Relaxed structures: Ca2VO4

In Ca2VO4, a fraction x of the Ca atoms was replaced by Zn. Every composition used one cell of 14 atoms with 4 of these sites, and the atoms and the lattice relaxed.

Ca2VO4 (Fd-3m), spin-polarized, relaxed in r2SCAN (our DFT code):
{"group": "Fd-3m", "origin": 2, "cell": {"a": 9.037}, "sites": [["Ca", "16c", 0, 0, 0], ["O", "32e", 0.0085, 0.0085, 0.7415], ["V", "8b", 0.125, 0.125, 0.625]]}

Ca2VO4 (Fd-3m), spin-polarized, relaxed in PBEsol (our DFT code):
{"group": "Fd-3m", "origin": 2, "cell": {"a": 8.99}, "sites": [["Ca", "16d", 0, 0, 0.5], ["O", "32e", 0.0083, 0.0083, 0.2417], ["V", "8a", 0.125, 0.125, 0.125]]}

Ca2VO4 (Fd-3m), spin-polarized, relaxed in SOGGA (VASP):
{"group": "Fd-3m", "origin": 2, "cell": {"a": 8.994}, "sites": [["Ca", "16c", 0, 0, 0], ["O", "32e", 0.0083, 0.0083, 0.7417], ["V", "8b", 0.125, 0.125, 0.625]]}

Ca2VO4 (Fd-3m), spin-polarized, relaxed in r2SCAN+D3(BJ)-ATM (our DFT code):
{"group": "Fd-3m", "origin": 2, "cell": {"a": 9.013}, "sites": [["Ca", "16c", 0, 0, 0], ["O", "32e", 0.0084, 0.0084, 0.7416], ["V", "8b", 0.125, 0.125, 0.625]]}

Ca3ZnV2O8 (R-3m), spin-polarized, relaxed in r2SCAN (our DFT code):
{"group": "R-3m", "cell": {"a": 6.309, "c": 15.235}, "sites": [["Ca", "9d", 0, 0.5, 0.5], ["O", "6c", 0, 0, 0.2562], ["O", "18h", 0.0143, 0.5072, 0.2577], ["V", "6c", 0, 0, 0.3741], ["Zn", "3a", 0, 0, 0]]}

Ca3ZnV2O8 (R-3m), spin-polarized, relaxed in PBEsol (our DFT code):
{"group": "R-3m", "cell": {"a": 6.322, "c": 15.04}, "sites": [["Ca", "9d", 0, 0.5, 0.5], ["O", "6c", 0, 0, 0.2558], ["O", "18h", 0.0175, 0.5087, 0.257], ["V", "6c", 0, 0, 0.375], ["Zn", "3a", 0, 0, 0]]}

Ca3ZnV2O8 (R-3m), spin-polarized, relaxed in SOGGA (VASP):
{"group": "R-3m", "cell": {"a": 6.325, "c": 15.029}, "sites": [["Ca", "9d", 0, 0.5, 0.5], ["O", "6c", 0, 0, 0.2558], ["O", "18h", 0.0173, 0.5086, 0.2572], ["V", "6c", 0, 0, 0.3751], ["Zn", "3a", 0, 0, 0]]}

CaZnVO4 (Imma), spin-polarized, unstable to distortion according to a learned potential, relaxed in PBEsol (our DFT code):
{"group": "Imma", "cell": {"a": 6.124, "b": 6.531, "c": 8.391}, "sites": [["Ca", "4b", 0, 0, 0.5], ["O", "8h", 0, 0.024, 0.2273], ["O", "8i", 0.2398, 0.25, 0.9816], ["V", "4e", 0, 0.25, 0.1132], ["Zn", "4d", 0.25, 0.25, 0.75]]}

CaZnVO4 (Imma), spin-polarized, unstable to distortion according to a learned potential, relaxed in SOGGA (VASP):
{"group": "Imma", "cell": {"a": 6.113, "b": 6.483, "c": 8.43}, "sites": [["Ca", "4b", 0, 0, 0.5], ["O", "8h", 0, 0.021, 0.2283], ["O", "8i", 0.2383, 0.25, 0.9833], ["V", "4e", 0, 0.25, 0.1144], ["Zn", "4d", 0.25, 0.25, 0.75]]}

CaZnVO4 (Imma), spin-polarized, unstable to distortion according to a learned potential, relaxed in r2SCAN+D3(BJ)-ATM (our DFT code):
{"group": "Imma", "cell": {"a": 6.192, "b": 6.556, "c": 8.302}, "sites": [["Ca", "4b", 0, 0, 0.5], ["O", "8h", 0, 0.0209, 0.7769], ["O", "8i", 0.244, 0.25, 0.0191], ["V", "4e", 0, 0.25, 0.8874], ["Zn", "4c", 0.25, 0.25, 0.25]]}

CaZnVO4 (Imma), spin-polarized, unstable to distortion according to a learned potential, relaxed in HSE06 (our DFT code):
{"group": "Imma", "cell": {"a": 6.243, "b": 6.643, "c": 8.282}, "sites": [["Ca", "4b", 0, 0, 0.5], ["O", "8h", 0, 0.0269, 0.779], ["O", "8i", 0.2455, 0.25, 0.0209], ["V", "4e", 0, 0.25, 0.8896], ["Zn", "4c", 0.25, 0.25, 0.25]]}

CaZnVO4 (Imma), spin-polarized, unstable to distortion according to a learned potential, relaxed in HISS (our DFT code):
{"group": "Imma", "cell": {"a": 6.233, "b": 6.573, "c": 8.245}, "sites": [["Ca", "4b", 0, 0, 0.5], ["O", "8h", 0, 0.0247, 0.221], ["O", "8i", 0.2447, 0.25, 0.9795], ["V", "4e", 0, 0.25, 0.1103], ["Zn", "4d", 0.25, 0.25, 0.75]]}

CaZn3V2O8 (R-3m), spin-polarized, relaxed in PBEsol (our DFT code):
{"group": "R-3m", "cell": {"a": 6.01, "c": 14.881}, "sites": [["Ca", "3a", 0, 0, 0], ["O", "6c", 0, 0, 0.2556], ["O", "18h", 0.0126, 0.5063, 0.244], ["V", "6c", 0, 0, 0.3778], ["Zn", "9d", 0, 0.5, 0.5]]}

CaZn3V2O8 (R-3m), spin-polarized, relaxed in SOGGA (VASP):
{"group": "R-3m", "cell": {"a": 6.007, "c": 14.888}, "sites": [["Ca", "3a", 0, 0, 0], ["O", "6c", 0, 0, 0.2555], ["O", "18h", 0.0128, 0.5064, 0.2439], ["V", "6c", 0, 0, 0.3777], ["Zn", "9d", 0, 0.5, 0.5]]}

Zn2VO4 (Fd-3m), spin-polarized, relaxed in r2SCAN (our DFT code):
{"group": "Fd-3m", "origin": 2, "cell": {"a": 8.381}, "sites": [["O", "32e", 0.0002, 0.0002, 0.7498], ["V", "8b", 0.125, 0.125, 0.625], ["Zn", "16c", 0, 0, 0]]}

Zn2VO4 (Fd-3m), spin-polarized, relaxed in PBEsol (our DFT code):
{"group": "Fd-3m", "origin": 2, "cell": {"a": 8.369}, "sites": [["O", "32e", 0.0005, 0.0005, 0.2495], ["V", "8a", 0.125, 0.125, 0.125], ["Zn", "16d", 0, 0, 0.5]]}

Zn2VO4 (Fd-3m), spin-polarized, relaxed in SOGGA (VASP):
{"group": "Fd-3m", "origin": 2, "cell": {"a": 8.368}, "sites": [["O", "32e", 0.0005, 0.0005, 0.7495], ["V", "8b", 0.125, 0.125, 0.625], ["Zn", "16c", 0, 0, 0]]}

Zn2VO4 (Fd-3m), spin-polarized, relaxed in r2SCAN+D3(BJ)-ATM (our DFT code):
{"group": "Fd-3m", "origin": 2, "cell": {"a": 8.363}, "sites": [["O", "32e", 0.0001, 0.0001, 0.7499], ["V", "8b", 0.125, 0.125, 0.625], ["Zn", "16c", 0, 0, 0]]}
